Relaxed structures: MgAl2S4

In MgAl2S4, every Mg atom was replaced by Ca, Zn or Cd. Each began in the structure of MgAl2S4, and the atoms and the lattice relaxed within its symmetry.

MgAl2S4 (P-42m), relaxed in HSE06 (our DFT code):
{"group": "P-42m", "cell": {"a": 5.174, "c": 5.723}, "sites": [["Al", "2f", 0, 0.5, 0.5], ["Mg", "1a", 0, 0, 0], ["S", "4n", 0.2617, 0.2617, 0.2656]]}

MgAl2S4 (P-42m), relaxed in MS2 (VASP):
{"group": "P-42m", "cell": {"a": 5.162, "c": 5.695}, "sites": [["Al", "2f", 0, 0.5, 0.5], ["Mg", "1a", 0, 0, 0], ["S", "4n", 0.262, 0.262, 0.2647]]}

MgAl2S4 (P-42m), relaxed in HSE12 (VASP):
{"group": "P-42m", "cell": {"a": 5.16, "c": 5.703}, "sites": [["Al", "2f", 0, 0.5, 0.5], ["Mg", "1a", 0, 0, 0], ["S", "4n", 0.2618, 0.2618, 0.2656]]}

MgAl2S4 (P-42m), relaxed in PBEsol+D3(BJ) (SIESTA):
{"group": "P-42m", "cell": {"a": 5.117, "c": 5.549}, "sites": [["Al", "2f", 0, 0.5, 0.5], ["Mg", "1a", 0, 0, 0], ["S", "4n", 0.2726, 0.2726, 0.2534]]}

CaAl2S4 (P-42m), relaxed in PBEsol (VASP):
{"group": "P-42m", "cell": {"a": 5.129, "c": 6.508}, "sites": [["Al", "2f", 0, 0.5, 0.5], ["Ca", "1a", 0, 0, 0], ["S", "4n", 0.2635, 0.2635, 0.2913]]}

CaAl2S4 (P-42m), relaxed in r2SCAN (our DFT code):
{"group": "P-42m", "cell": {"a": 5.169, "c": 6.526}, "sites": [["Al", "2f", 0, 0.5, 0.5], ["Ca", "1a", 0, 0, 0], ["S", "4n", 0.2614, 0.2614, 0.2941]]}

CaAl2S4 (P-42m), relaxed in LDA (GPAW):
{"group": "P-42m", "cell": {"a": 5.088, "c": 6.415}, "sites": [["Al", "2f", 0, 0.5, 0.5], ["Ca", "1a", 0, 0, 0], ["S", "4n", 0.2651, 0.2651, 0.289]]}

CaAl2S4 (P-42m), relaxed in MS2 (VASP):
{"group": "P-42m", "cell": {"a": 5.154, "c": 6.575}, "sites": [["Al", "2f", 0, 0.5, 0.5], ["Ca", "1a", 0, 0, 0], ["S", "4n", 0.2614, 0.2614, 0.2959]]}

CaAl2S4 (P-42m), relaxed in HSE12 (VASP):
{"group": "P-42m", "cell": {"a": 5.155, "c": 6.539}, "sites": [["Al", "2f", 0, 0.5, 0.5], ["Ca", "1a", 0, 0, 0], ["S", "4n", 0.2614, 0.2614, 0.2954]]}

CaAl2S4 (P-42m), relaxed in PBEsol+D3(BJ) (SIESTA):
{"group": "P-42m", "cell": {"a": 5.089, "c": 6.341}, "sites": [["Al", "2f", 0, 0.5, 0.5], ["Ca", "1a", 0, 0, 0], ["S", "4n", 0.2712, 0.2712, 0.2827]]}

ZnAl2S4 (P-42m), relaxed in HSE06 (our DFT code):
{"group": "P-42m", "cell": {"a": 5.176, "c": 5.422}, "sites": [["Al", "2f", 0, 0.5, 0.5], ["S", "4n", 0.2608, 0.2608, 0.253], ["Zn", "1a", 0, 0, 0]]}

ZnAl2S4 (P-42m), relaxed in MS2 (VASP):
{"group": "P-42m", "cell": {"a": 5.163, "c": 5.358}, "sites": [["Al", "2f", 0, 0.5, 0.5], ["S", "4n", 0.2613, 0.2613, 0.2507], ["Zn", "1a", 0, 0, 0]]}

CdAl2S4 (P-42m), relaxed in HSE06 (our DFT code):
{"group": "P-42m", "cell": {"a": 5.204, "c": 5.861}, "sites": [["Al", "2f", 0, 0.5, 0.5], ["Cd", "1a", 0, 0, 0], ["S", "4n", 0.2662, 0.2662, 0.2734]]}

CdAl2S4 (P-42m), relaxed in PBEsol (VASP):
{"group": "P-42m", "cell": {"a": 5.18, "c": 5.742}, "sites": [["Al", "2f", 0, 0.5, 0.5], ["Cd", "1a", 0, 0, 0], ["S", "4n", 0.2712, 0.2712, 0.2666]]}

CdAl2S4 (P-42m), relaxed in MS2 (VASP):
{"group": "P-42m", "cell": {"a": 5.193, "c": 5.833}, "sites": [["Al", "2f", 0, 0.5, 0.5], ["Cd", "1a", 0, 0, 0], ["S", "4n", 0.2674, 0.2674, 0.2728]]}

CdAl2S4 (P-42m), held on the lattice of MgAl2S4, relaxed in HSE06 (our DFT code):
{"group": "P-42m", "cell": {"a": 5.174, "c": 5.723}, "sites": [["Al", "2f", 0, 0.5, 0.5], ["Cd", "1a", 0, 0, 0], ["S", "4n", 0.2696, 0.2696, 0.2691]]}

CdAl2S4 (P-42m), held on the lattice of MgAl2S4, relaxed in PBEsol (VASP):
{"group": "P-42m", "cell": {"a": 5.148, "c": 5.666}, "sites": [["Al", "2f", 0, 0.5, 0.5], ["Cd", "1a", 0, 0, 0], ["S", "4n", 0.2737, 0.2737, 0.2636]]}

CdAl2S4 (P-42m), held on the lattice of MgAl2S4, relaxed in r2SCAN (our DFT code):
{"group": "P-42m", "cell": {"a": 5.178, "c": 5.7}, "sites": [["Al", "2f", 0, 0.5, 0.5], ["Cd", "1a", 0, 0, 0], ["S", "4n", 0.2701, 0.2701, 0.2681]]}

CdAl2S4 (P-42m), held on the lattice of MgAl2S4, relaxed in MS2 (VASP):
{"group": "P-42m", "cell": {"a": 5.162, "c": 5.695}, "sites": [["Al", "2f", 0, 0.5, 0.5], ["Cd", "1a", 0, 0, 0], ["S", "4n", 0.2707, 0.2707, 0.2684]]}
